Relaxed structures: SrPdSe2

In SrPdSe2, a fraction x of the Pd atoms was replaced by Ni. Every composition used one cell of 16 atoms with 4 of these sites, and the atoms and the lattice relaxed.

SrPdSe2 (Cmcm), relaxed in r2SCAN (VASP):
{"group": "Cmcm", "cell": {"a": 7.037, "b": 10.358, "c": 5.768}, "sites": [["Pd", "4a", 0, 0, 0], ["Se", "8g", 0.244, 0.105, 0.25], ["Sr", "4c", 0, 0.3538, 0.25]]}

SrPdSe2 (Cmcm), relaxed in PBEsol (VASP):
{"group": "Cmcm", "cell": {"a": 6.926, "b": 10.263, "c": 5.684}, "sites": [["Pd", "4a", 0, 0, 0], ["Se", "8g", 0.2462, 0.1061, 0.25], ["Sr", "4c", 0, 0.3541, 0.25]]}

Sr4NiPd3Se8 (C2/m), relaxed in PBEsol (VASP):
{"group": "C2/m", "cell": {"a": 15.103, "b": 6.895, "c": 10.317, "beta": 132.34}, "sites": [["Ni", "2a", 0, 0, 0], ["Pd", "2d", 0, 0.5, 0.5], ["Pd", "4i", 0.2452, 0, 0.2507], ["Se", "8j", 0.1179, 0.2387, 0.0144], ["Se", "8j", 0.1264, 0.2525, 0.5185], ["Sr", "4i", 0.1245, 0.5, 0.2701], ["Sr", "4i", 0.127, 0, 0.7721]]}

Sr2NiPdSe4 (C2/m), relaxed in PBEsol (VASP):
{"group": "C2/m", "cell": {"a": 10.379, "b": 6.856, "c": 5.48, "beta": 91.56}, "sites": [["Ni", "2c", 0, 0, 0.5], ["Pd", "2a", 0, 0, 0], ["Se", "8j", 0.1053, 0.24, 0.7386], ["Sr", "4i", 0.145, 0.5, 0.2458]]}

Sr4Ni3PdSe8 (C2/m), relaxed in PBEsol (VASP):
{"group": "C2/m", "cell": {"a": 14.86, "b": 6.848, "c": 10.406, "beta": 133.61}, "sites": [["Ni", "2a", 0, 0, 0], ["Ni", "4i", 0.2452, 0, 0.2405], ["Pd", "2d", 0, 0.5, 0.5], ["Se", "8j", 0.1234, 0.2331, 0.2251], ["Se", "8j", 0.1323, 0.2588, 0.7384], ["Sr", "4i", 0.1217, 0.5, 0.9758], ["Sr", "4i", 0.1258, 0, 0.4806]]}

SrNiSe2 (Cmcm), relaxed in r2SCAN (VASP):
{"group": "Cmcm", "cell": {"a": 6.921, "b": 10.539, "c": 5.377}, "sites": [["Ni", "4a", 0, 0, 0], ["Se", "8g", 0.2325, 0.1009, 0.25], ["Sr", "4c", 0, 0.3533, 0.25]]}

SrNiSe2 (Cmcm), relaxed in PBEsol (VASP):
{"group": "Cmcm", "cell": {"a": 6.83, "b": 10.439, "c": 5.281}, "sites": [["Ni", "4a", 0, 0, 0], ["Se", "8g", 0.2342, 0.1025, 0.25], ["Sr", "4c", 0, 0.354, 0.25]]}
